Relaxed structures: TiWAl6

One point defect at a time was put into TiWAl6: Al vacancy (next to 8 Al, 2 Ti and 2 W); Al vacancy (next to 8 Al, 3 Ti and 1 W); C interstitial. The perfect cell has 24 atoms. Its lattice was held, and the atoms relaxed.

A neutral Al vacancy (next to 8 Al, 2 Ti and 2 W) in TiWAl6 (C2/m), 24-atom cell, relaxed in r2SCAN (VASP):
23
Lattice="4.603 -5.6668 -0.0099 -4.603 -5.6668 0.0099 3.1263 0 -6.9578" pbc="T T T"
W 3.103 -7.592 -6.916
W 3.103 -3.742 -6.916
Al 4.986 -5.667 -6.161
Al 0.445 -7.552 -6.096
Al 0.445 -3.782 -6.096
Al 2.377 -9.463 -5.217
Al 2.373 -5.667 -5.218
Al 2.377 -1.871 -5.217
Al 4.274 -7.559 -4.363
Al 4.274 -3.775 -4.363
Al -0.312 -5.667 -4.343
Ti 1.572 -7.573 -3.494
Ti 1.572 -3.761 -3.494
Ti -3.029 -5.667 -3.444
Al -1.098 -7.531 -2.563
Al 3.438 -5.667 -2.609
Al -1.098 -3.802 -2.563
Al 0.748 -9.419 -1.736
Al 0.748 -1.915 -1.736
Al 2.634 -7.534 -0.893
Al -1.833 -5.667 -0.86
Al 2.634 -3.8 -0.893
W 4.589 -5.667 -0.024

A neutral Al vacancy (next to 8 Al, 2 Ti and 2 W) in TiWAl6 (C2/m), 24-atom cell, relaxed in PBE (VASP):
23
Lattice="4.639 -5.702 -0.0062 -4.639 -5.702 0.0062 3.1451 0 -6.9997" pbc="T T T"
W 3.122 -7.638 -6.957
W 3.122 -3.766 -6.957
Al 5.017 -5.702 -6.203
Al 0.443 -7.597 -6.134
Al 0.443 -3.807 -6.134
Al 2.386 -9.522 -5.247
Al 2.384 -5.702 -5.247
Al 2.386 -1.882 -5.247
Al 4.305 -7.604 -4.386
Al -0.313 -5.702 -4.363
Al 4.305 -3.8 -4.386
Ti 1.582 -7.621 -3.516
Ti -3.054 -5.702 -3.466
Ti 1.582 -3.783 -3.516
Al -1.104 -7.576 -2.579
Al 3.454 -5.702 -2.623
Al -1.104 -3.829 -2.579
Al 0.757 -9.478 -1.748
Al 0.757 -1.926 -1.748
Al 2.649 -7.578 -0.901
Al -1.842 -5.702 -0.869
Al 2.649 -3.826 -0.901
W 4.625 -5.702 -0.021

A neutral Al vacancy (next to 8 Al, 3 Ti and 1 W) in TiWAl6 (C2/m), 24-atom cell, relaxed in PBE (VASP):
23
Lattice="4.639 -5.702 -0.0062 -4.639 -5.702 0.0062 3.1451 0 -6.9997" pbc="T T T"
W -1.466 -5.702 -6.919
Al 0.457 -7.674 -6.146
Al 5.083 -5.702 -6.124
Al 0.457 -3.73 -6.146
Al 2.395 -9.486 -5.244
Al 2.414 -5.702 -5.178
Al 2.395 -1.918 -5.244
Al -0.312 -5.702 -4.408
Al 4.262 -7.532 -4.335
Al 4.262 -3.872 -4.335
Ti 1.539 -7.643 -3.498
Ti -3.027 -5.702 -3.513
Ti 1.539 -3.761 -3.498
Al -1.171 -7.619 -2.591
Al -1.171 -3.785 -2.591
Al 0.702 -9.571 -1.756
Al 0.787 -5.702 -1.791
Al 0.702 -1.833 -1.756
Al 2.741 -7.467 -0.97
Al 2.741 -3.937 -0.97
Al -1.932 -5.702 -0.837
W 0.006 -7.586 -0.006
W 0.006 -3.818 -0.006

A neutral C interstitial in TiWAl6 (C2/m), 24-atom cell, relaxed in r2SCAN (VASP):
25
Lattice="4.603 -5.6668 -0.0099 -4.603 -5.6668 0.0099 3.1263 0 -6.9578" pbc="T T T"
W 3.125 -7.501 -6.867
W 3.125 -3.833 -6.867
Al 0.435 -7.578 -6.037
Al 4.993 -5.667 -6.022
Al 0.435 -3.756 -6.037
Al 2.35 -9.355 -5.125
C -2.275 -5.667 -5.128
Al 2.338 -5.667 -5.116
Al 2.35 -1.979 -5.125
Al 4.214 -7.578 -4.252
Al -0.33 -5.667 -4.268
Al 4.214 -3.756 -4.252
Ti 1.496 -7.541 -3.419
Ti 1.496 -3.793 -3.419
Ti -3.097 -5.667 -3.325
Al 3.402 -5.667 -2.575
Al -1.185 -7.562 -2.498
Al -1.185 -3.772 -2.498
Al 0.725 -9.379 -1.674
Al 0.705 -5.667 -1.699
Al 0.725 -1.955 -1.674
Al 2.656 -7.539 -0.84
Al -1.944 -5.667 -0.789
Al 2.656 -3.795 -0.84
W 4.617 -5.667 -0.094

A neutral C interstitial in TiWAl6 (C2/m), 24-atom cell, relaxed in PBE (VASP):
25
Lattice="4.639 -5.702 -0.0062 -4.639 -5.702 0.0062 3.1451 0 -6.9997" pbc="T T T"
W 3.145 -7.539 -6.907
W 3.145 -3.865 -6.907
Al 0.427 -7.621 -6.075
Al 5.026 -5.702 -6.054
Al 0.427 -3.783 -6.075
Al 2.357 -9.407 -5.161
C -2.292 -5.702 -5.168
Al 2.357 -1.997 -5.161
Al 2.345 -5.702 -5.147
Al 4.246 -7.624 -4.276
Al -0.335 -5.702 -4.289
Al 4.246 -3.78 -4.276
Ti 1.506 -7.587 -3.439
Ti -3.12 -5.702 -3.354
Ti 1.506 -3.817 -3.439
Al 3.432 -5.702 -2.589
Al -1.195 -7.61 -2.517
Al -1.195 -3.794 -2.517
Al 0.732 -9.437 -1.68
Al 0.716 -5.702 -1.709
Al 0.732 -1.967 -1.68
Al 2.677 -7.586 -0.84
Al -1.962 -5.702 -0.8
Al 2.677 -3.818 -0.84
W 4.649 -5.702 -0.091
